Orthorhombic MnFeCo3Ni3 from first principles

This crystal was derived from MnFePd3Ni3 (C2/m; itself made from Ni3Fe by substitution) by replacing Pd by Co, then rearranging the Mn and Fe atoms into a pattern of space group Cccm.

We optimised the atoms and lattice with plane-wave PBEsol in our DFT code, keeping the symmetry. We then ran the hybrid HSE06 (our DFT code) on the result. For comparison we relaxed it with the machine-learned potential SevenNet-l3i5.

Computing times, on virtual CPUs of a shared AMD EPYC server
Method | k-points | One run
PBEsol (our DFT code) | 6×6×4 | 2.5 min on 1 CPU
r2SCAN (GPAW) | 6×6×4 | not given
HSE06 (our DFT code) | 6×6×4 | 3.2 min on 16 CPUs
SevenNet-l3i5 | n/a | under 1 s on 1 CPU
PBEsol+DMFT (w2dynamics) | 8×8×6 | not given
One run is the wall time to compute the 16-atom cell from scratch, at fixed geometry with those k-points, plus any analysis of its bands, orbitals and charges, which differs between methods. DMFT's k-points and times are for primitive cells, which can have fewer atoms, and one run covers its bands and all the iterations of its loop.

The formation energy's elemental references include antiferromagnetic fcc Mn. HSE06 tends to make a metal's bands too wide and its moments too large, so a GGA is often nearer to measurement. The spins were started parallel, and another order may lie lower.

data_MnFeCo3Ni3
_symmetry_space_group_name_H-M 'Cccm'
_symmetry_Int_Tables_number 66
_cell_length_a 6.957
_cell_length_b 7.002
_cell_length_c 6.952
_cell_angle_alpha 90
_cell_angle_beta 90
_cell_angle_gamma 90
loop_
_atom_site_label
_atom_site_fract_x
_atom_site_fract_y
_atom_site_fract_z
Mn1 0 0.5 0
Fe1 0 0 0
Ni1 0 0.2493 0.25
Ni2 0.25 0.25 0
Co1 0.2485 0 0.25
Co2 0.25 0.75 0

Property | PBEsol | HSE06 | SevenNet-l3i5
Formation energy (eV/atom) | −0.006 | n/a | −0.041
Spin moment per atom (μB) | 1.37 | 1.83 | n/a
Volume per atom (Å³) | 10.58 | n/a | 10.91
Bulk modulus (GPa) | 189 | n/a | 194

It has no band gap in PBEsol, and the states at the Fermi level are mainly Co d and Ni d. It has none in HSE06 either. VdW-DF2 in the program VASP disagrees on the volume per atom, giving 11.98 Å³. Dynamical mean-field theory (PBEsol+DMFT in w2dynamics; U = 7.3 eV and J = 0.88 eV on Co d; U = 6.6 eV and J = 0.82 eV on Fe d; U = 6 eV and J = 0.76 eV on Mn d; U = 8.5 eV and J = 0.93 eV on Ni d) describes the paramagnet at 600 K. Such results depend on U and J. The paramagnet is a bad metal, in which d electrons of Mn and Fe scatter too strongly to form quasiparticles, so it has no mass enhancement. It has unscreened d moments of up to 2.9 μB.

At 0 K, PBEsol finds no imaginary vibration at the zone centre. In PBEsol another ordering, of space group C2/m, lies 4 meV/atom lower.